Trigonal InNbS4 from first principles

The starting structure is that of ZrO2 (Fm-3m), with O replaced by S and Zr replaced by equal parts of In and Nb in one ordered arrangement.

How was it computed?
The geometry is from PBEsol (VASP, 450 eV cutoff) under symmetry constraints. Values from the machine-learned potential PET-OMat-S follow a separate relaxation.

Computing times, on virtual CPUs of a shared server
Method | k-points | One run
PBEsol (VASP) | 10×10×10 | 2.6 min on 1 CPU
LAK (VASP) | 10×10×10 | 7.1 min on 2 CPUs
PET-OMat-S | n/a | under 1 s on 1 CPU
One run is the wall time to compute the 6-atom cell from scratch, at fixed geometry with those k-points, plus any analysis of its bands, orbitals and charges, which differs between methods.

A machine-learned potential finds that this structure, once disturbed, distorts and gains at least 70 meV per atom. The density of states is a broadened average over interpolated bands, and can be 20% or more from the value at the Fermi level itself. The formation energy's elemental references include the S8 molecule.

Where are the atoms?
data_InNbS4
_symmetry_space_group_name_H-M 'R-3m'
_symmetry_Int_Tables_number 166
_cell_length_a 4.31
_cell_length_b 4.31
_cell_length_c 22.137
_cell_angle_alpha 90
_cell_angle_beta 90
_cell_angle_gamma 120
loop_
_atom_site_label
_atom_site_fract_x
_atom_site_fract_y
_atom_site_fract_z
S1 0 0 0.3157
S2 0 0 0.1128
Nb1 0 0 0
In1 0 0 0.5

What does the calculation predict?
Property | Method and value
Formation energy (eV/atom) | PBEsol gives −0.569, PET-OMat-S gives −0.479
Volume per atom (Å³) | PBEsol gives 19.78, PET-OMat-S gives 21.03
Bulk modulus (GPa) | PET-OMat-S gives 78
Density of states at E_F (states/eV per atom) | PBEsol gives 0.47
Shear modulus (GPa) | PET-OMat-S gives 42

It has no band gap in PBEsol, and the states at the Fermi level are mainly Nb d and S p. Local-orbital LDA in the program SIESTA disagrees on the formation energy, giving −0.851 eV/atom.

What is known of its stability?
At 0 K, local-orbital LDA in the program SIESTA finds it unstable, with imaginary vibration at the zone centre (down to 29i cm⁻¹).